UCo4Ga (F-43m)

UCo4Ga was derived from UNi4Sn (F-43m) by replacing Ni by Co, then replacing Sn by Ga.

We optimised the atoms and lattice with plane-wave PBEsol in our DFT code, keeping the symmetry. For comparison we relaxed it with the hybrid HSE06 (our DFT code) and the machine-learned potential PET-OMat-S.

Computing times, on virtual CPUs of a shared AMD EPYC server
Method | k-points | One run
PBEsol (our DFT code) | 9×9×9 | 34 s on 1 CPU
r2SCAN (VASP) | 9×9×9 | not given
MGGAC (VASP) | 9×9×9 | not given
HISS (our DFT code) | 7×7×7 | 2.5 min on 6 CPUs
HSE06 (our DFT code) | 7×7×7 | 97 s on 6 CPUs
PET-OMat-S | n/a | under 1 s on 1 CPU
One run is the wall time to compute the 6-atom cell from scratch, at fixed geometry with those k-points, plus any analysis of its bands, orbitals and charges, which differs between methods.

A machine-learned potential finds that this structure, once disturbed, distorts and gains at least 16 meV per atom. The properties listed below are for a state with no moment on Co. Spin-orbit coupling is strong in a 5f shell, and a method leaves it out unless its name or settings say otherwise. Spin-orbit coupling splits 5f bands by about 1 eV, so the gaps, masses and densities of states of a method without it are rough. PBEsol: Without a Hubbard U, the 5f levels lie too near the Fermi level, and PBEsol's volumes for magnetic 5f compounds are typically 4 to 5% below the measured ones. HSE06 tends to make a metal's bands too wide and its moments too large, so a GGA is often nearer to measurement. The density of states is a broadened average over interpolated bands, and can be 20% or more from the value at the Fermi level itself.

data_UCo4Ga
_symmetry_space_group_name_H-M 'F-43m'
_symmetry_Int_Tables_number 216
_cell_length_a 6.723
_cell_length_b 6.723
_cell_length_c 6.723
_cell_angle_alpha 90
_cell_angle_beta 90
_cell_angle_gamma 90
loop_
_atom_site_label
_atom_site_fract_x
_atom_site_fract_y
_atom_site_fract_z
Co1 0.1232 0.1232 0.3768
Ga1 0.25 0.25 0.75
U1 0 0 0

Method | Formation energy (eV/atom) | Volume per atom (Å³) | Bulk modulus (GPa) | Density of states at E_F (states/eV per atom)
PBEsol | −0.193 | 12.66 | n/a | 1.23
HSE06 | 0.250 | 12.61 | n/a | 0.56
PET-OMat-S | −0.203 | 13.24 | 178 | n/a

It has no band gap in PBEsol, and the states at the Fermi level are mainly Co d and U f. It has none in HISS or HSE06 either.

At 0 K, PET-OMat-S finds it unstable, with imaginary vibration at the zone centre (down to 81i cm⁻¹).